Computed properties of Cd2Cu5O7 (R3m)

This crystal was built from Cd2Zn5O7 (R3m; itself made from ZnO by substitution) by replacing Zn by Cu.

We optimised the atoms and lattice with plane-wave r2SCAN in our DFT code, keeping the symmetry. We then ran the hybrid HSE06 (our DFT code) on the result. For comparison we relaxed it with PBEsol (our DFT code) and the machine-learned potential MACE-MPA-0.

Computing times, on virtual CPUs of a shared AMD EPYC server
Method | k-points | One run
r2SCAN (our DFT code) | 11×11×11 | 4.3 min on 2 CPUs
r2SCAN (VASP) | 11×11×11 | not given
PBEsol (our DFT code) | 11×11×11 | 2.2 min on 2 CPUs
SCAN+rVV10 (VASP) | 11×11×11 | not given
r2SCAN (our DFT code, second run) | 11×11×11 | 2 min on 2 CPUs
HSE06 (our DFT code) | 10×10×10 | 2.5 min on 16 CPUs
MACE-MPA-0 | n/a | under 1 s on 1 CPU
One run is the wall time to compute the 14-atom cell from scratch, at fixed geometry with those k-points, plus any analysis of its bands, orbitals and charges, which differs between methods.

HSE06 tends to make a metal's bands too wide and its moments too large, so a GGA is often nearer to measurement. The density of states is a broadened average over interpolated bands, and can be 20% or more from the value at the Fermi level itself.

Property | r2SCAN | HSE06 | PBEsol | MACE-MPA-0
Formation energy (eV/atom) | −0.648 | n/a | −0.553 | −0.680
Volume per atom (Å³) | 12.38 | n/a | 12.24 | 12.97
Bulk modulus (GPa) | n/a | n/a | n/a | 113
Density of states within 0.4 eV of E_F (states/eV per atom) | 0.86 | 0.57 | 0.87 | n/a

It has no band gap in r2SCAN, and the states at the Fermi level are mainly Cu d and O p. It has none in HSE06 either.

At 0 K, MACE-MPA-0 finds no imaginary vibration in a supercell of 56 atoms.

The crystal is trigonal (R3m). Its primitive cell in extended XYZ format, in Å:
14
Lattice="-3.2589 0 0 1.6295 -2.8223 0 1.6295 0.9408 18.8456" pbc="T T T"
O 0 0 17.632
O 1.629 -0.941 15.144
O 0 -1.882 12.689
O 0 0 10.198
O -1.629 -0.941 7.735
O 0 -1.882 5.22
O 0 0 1.974
Cu 0 0 15.721
Cu 1.629 -0.941 13.221
Cu 0 -1.882 10.754
Cu 0 0 8.27
Cu -1.629 -0.941 5.782
Cd 0 -1.882 18.68
Cd 0 -1.882 3.033